Computed properties of CuInSn (R3m)

CuInSn was built from AgInSb (R3m; itself made from In by substitution) by replacing Sb by Sn, then replacing Ag by Cu.

We optimised the atoms and lattice with plane-wave r2SCAN in VASP, keeping the symmetry. For comparison we relaxed it with PBEsol (VASP) and the machine-learned potential SevenNet-0.

Computing times, on virtual CPUs of a shared Intel Xeon server
Method | k-points | One run
r2SCAN (VASP) | 14×14×14 | 4.9 min on 4 CPUs
PBEsol (VASP) | 14×14×14 | 3 min on 1 CPU
SevenNet-0 | n/a | under 1 s on 1 CPU
One run is the wall time to compute the 3-atom cell from scratch, at fixed geometry with those k-points, plus any analysis of its bands, orbitals and charges, which differs between methods.

A machine-learned potential finds that this structure, once disturbed, distorts and gains at least 75 meV per atom. The Fermi velocity is from interpolated bands, which at times puts it 10 to 20% too low. The density of states is a broadened average over interpolated bands, and can be 20% or more from the value at the Fermi level itself.

Trigonal, R3m (No. 160, hexagonal axes), with a = 3.422 Å, c = 19.077 Å
Cu 3a (0, 0, 0.7779)
In 3a (0, 0, 0.0130)
Sn 3a (0, 0, 0.2092)

At 0 K, SevenNet-0 finds almost no stiffness against one strain. In r2SCAN it is unstable against its elements.

Property | r2SCAN | PBEsol | SevenNet-0
Formation energy (eV/atom) | 0.191 | 0.124 | 0.091
Volume per atom (Å³) | 21.49 | 20.91 | 22.04
Density of states at E_F (states/eV per atom) | 0.40 | 0.41 | n/a
Mean Fermi velocity (10⁵ m/s) | 11.0 | 10.8 | n/a

It has no band gap in r2SCAN.